Relaxed structures: W2SeTe3

Biaxial strain was applied to a sheet of W2SeTe3 in its plane. Positive strain is tensile. Only the atoms relaxed in the strained cells.

A sheet of W2SeTe3, relaxed in PBEsol (GPAW):
6
Lattice="3.3886 0 0 0 6.0969 0 0 0 17.1665" pbc="T T F"
Te 0 5.424 6.493
Se 1.694 2.347 7.315
W 1.694 6.056 8.49
W 0 3.799 8.672
Te 0 1.441 10.132
Te 1.694 4.45 10.657

A sheet of W2SeTe3, -0.75% biaxial strain in its plane, relaxed in PBEsol (GPAW):
6
Lattice="3.363 0 0 0 6.0512 0 0 0 17.1665" pbc="T T F"
Te 0 5.381 6.484
Se 1.681 2.326 7.302
W 1.681 6.013 8.491
W 0 3.77 8.671
Te 0 1.432 10.146
Te 1.681 4.418 10.666

A sheet of W2SeTe3, +0.75% biaxial strain in its plane, relaxed in PBEsol (GPAW):
6
Lattice="3.4138 0 0 0 6.1426 0 0 0 17.1665" pbc="T T F"
Te 0 5.466 6.502
Se 1.707 2.368 7.328
W 1.707 6.099 8.489
W 0 3.828 8.673
Te 0 1.45 10.118
Te 1.707 4.483 10.648

A sheet of W2SeTe3, +1.5% biaxial strain in its plane, relaxed in PBEsol (GPAW):
6
Lattice="3.4392 0 0 0 6.1884 0 0 0 17.1665" pbc="T T F"
Te 0 5.508 6.511
Se 1.72 2.389 7.341
W 1.72 6.142 8.489
W 0 3.857 8.673
Te 0 1.459 10.106
Te 1.72 4.515 10.639
